Crystal record: CPb2O6 (C2)

CPb2O6 was modelled from GeSi2O6 (C2; itself made from SiO2 by substitution) by replacing Ge by C, then replacing Si by Pb.

Structure relaxed by PBEsol in the program Quantum ESPRESSO. Also run on that structure: G0W0@PBE (VASP). Relaxed separately: the machine-learned potential MACE-MPA-0+D3(BJ).

Computing times, on virtual CPUs of a shared server
Method | k-points | One run
PBEsol (Quantum ESPRESSO) | 6×6×5 | 2.5 min on 2 CPUs
mBJ (VASP) | 6×6×5 | not given
HSE06@PBE (GPAW) | 3×3×3 | not given
G0W0@PBE (VASP) | 3×3×2 | not given
MACE-MPA-0+D3(BJ) | n/a | under 1 s on 1 CPU
One run is the wall time to compute the 9-atom cell from scratch, at fixed geometry with those k-points, plus any analysis of its bands, orbitals and charges, which differs between methods.

The cell's proportions changed by 58% as it relaxed. The G0W0@PBE gap is rough, as its k-mesh is coarse. Spin-orbit coupling is left out of the properties listed below, though the crystal holds Pb. The formation energy's elemental references include diamond-cubic C.

{"space_group": "C2 (No. 5)", "abc_angstrom": [8.48, 3.925, 6.362], "angles": [90, 98.05, 90], "sites": [["O", "4c", 0.3378, 0.3665, 0.4289], ["O", "4c", 0.3616, 0.1973, 0.002], ["O", "4c", 0.0125, 0.3126, 0.1873], ["Pb", "4c", 0.226, 0.3753, 0.7144], ["C", "2a", 0, 0.4968, 0]]}

Method | Band gap (eV) | Formation energy (eV/atom) | Volume per atom (Å³) | Bulk modulus (GPa)
PBEsol | 0.13 | −0.922 | 11.65 | n/a
G0W0@PBE | 0.62 | n/a | n/a | n/a
MACE-MPA-0+D3(BJ) | n/a | −1.066 | 12.18 | 76

The hybrid HSE06@PBE in the program GPAW disagrees on the band gap, giving 1.26 eV. mBJ in the program VASP disagrees on the band gap, giving 1.01 eV.

At 0 K, MACE-MPA-0+D3(BJ) finds it unstable, with imaginary vibration in a supercell of 72 atoms (down to 29i cm⁻¹).